Relaxed structures: FeRu

A uniaxial stress strained FeRu along [100]. Positive strain is tensile. Indices refer to the conventional cell of the ordered crystal (P4/mmm). On the cubic axes of the simpler crystal in which Fe and Ru aren't told apart, [100] is of the type <110>. The atoms and the rest of the lattice relaxed, so that the only stress is the imposed one.

FeRu (P4/mmm), -1% uniaxial strain along [100], relaxed in PBEsol (VASP) (doubtful):
{"group": "Pmmm", "cell": {"a": 2.544, "b": 2.571, "c": 3.562}, "sites": [["Fe", "1a", 0, 0, 0], ["Ru", "1h", 0.5, 0.5, 0.5]]}

FeRu (P4/mmm), -0.5% uniaxial strain along [100], relaxed in PBEsol (VASP) (doubtful):
{"group": "Pmmm", "cell": {"a": 2.557, "b": 2.57, "c": 3.554}, "sites": [["Fe", "1a", 0, 0, 0], ["Ru", "1h", 0.5, 0.5, 0.5]]}

FeRu (P4/mmm), +0.5% uniaxial strain along [100], relaxed in PBEsol (VASP) (doubtful):
{"group": "Pmmm", "cell": {"a": 2.569, "b": 2.583, "c": 3.538}, "sites": [["Fe", "1a", 0, 0, 0], ["Ru", "1h", 0.5, 0.5, 0.5]]}

FeRu (P4/mmm), +1% uniaxial strain along [100], relaxed in PBEsol (VASP) (doubtful):
{"group": "Pmmm", "cell": {"a": 2.568, "b": 2.595, "c": 3.53}, "sites": [["Fe", "1a", 0, 0, 0], ["Ru", "1h", 0.5, 0.5, 0.5]]}

FeRu (P4/mmm), +1% uniaxial strain along [100], other dimensions held, relaxed in PBEsol (VASP) (doubtful):
{"group": "Pmmm", "cell": {"a": 2.57, "b": 2.595, "c": 3.546}, "sites": [["Fe", "1a", 0, 0, 0], ["Ru", "1h", 0.5, 0.5, 0.5]]}
